Tetragonal Al5SiTe4 from first principles

This crystal was modelled from Sc5SiTe4 (I4/m) by replacing Sc by Al.

r2SCAN: meta-GGA DFT (our DFT code), gave the structure
PBEsol: plane-wave DFT (our DFT code), relaxed for itself
PET-OMat-S: machine-learned potential, relaxed for itself

Computing times, on virtual CPUs of a shared AMD EPYC server
Method | k-points | One run
r2SCAN (our DFT code) | 7×7×7 | 77 s on 1 CPU
r2SCAN (VASP) | 7×7×7 | not given
PBEsol (our DFT code) | 7×7×7 | 50 s on 1 CPU
r2SCAN+SOC (our DFT code) | 7×7×7 | 62 s on 2 CPUs
HSE06 (our DFT code) | 7×7×7 | 72 s on 8 CPUs
PET-OMat-S | n/a | under 1 s on 1 CPU
One run is the wall time to compute the 10-atom cell from scratch, at fixed geometry with those k-points, plus any analysis of its bands, orbitals and charges, which differs between methods.

The density of states is a broadened average over interpolated bands, and can be 20% or more from the value at the Fermi level itself.

The crystal is tetragonal (I4/m). Its primitive cell in extended XYZ format, in Å:
10
Lattice="-4.5503 4.5503 -2.8195 4.5503 -4.5503 -2.8195 -4.5503 -4.5503 2.8195" pbc="T T T"
Si 0 0 -2.82
Al 0 0 0
Al -2.154 -3.701 0
Al -2.397 -0.85 -2.82
Al -5.4 -2.154 0
Al 0.85 -2.397 -2.82
Te -0.899 -6.332 0
Te -3.652 1.782 -2.82
Te -2.768 -0.899 0
Te -1.782 -3.652 -2.82

At 0 K, PBEsol finds no imaginary vibration at the zone centre, though PET-OMat-S finds almost no stiffness against one strain.

Property | r2SCAN | PBEsol | PET-OMat-S
Formation energy (eV/atom) | −0.134 | −0.152 | −0.121
Volume per atom (Å³) | 23.35 | 22.69 | 23.83
Density of states at E_F (states/eV per atom) | 0.26 | 0.28 | n/a
Highest phonon at Γ (cm⁻¹) | n/a | 339 | 334

It has no band gap in r2SCAN. It has none in HSE06 either.